Relaxed structures: GdYSb2

Films of GdYSb2 with (11-20) faces were cut to different thicknesses. Each has the bulk's composition, and bare surfaces. Indices refer to the conventional cell of the ordered crystal (R-3m). On the cubic axes of the simpler crystal in which Y and Gd aren't told apart, (11-20) is of the type {110}. The in-plane lattice was held at the bulk's, and all atoms relaxed.

The (11-20) surface of GdYSb2 (R-3m), 4.4 Å film, spin-polarized, relaxed in PBE:
8
Lattice="7.6409 -0.0004 0 -2.5468 7.2044 0 0 0 15.2053" pbc="T T F"
Sb 1.286 1.747 6.312
Sb 3.808 5.457 6.312
Gd -1.273 3.602 6.813
Y 3.82 0 6.936
Y 2.547 3.602 8.269
Gd 0 0 8.393
Sb 5.081 1.855 8.894
Sb 0.013 5.349 8.894
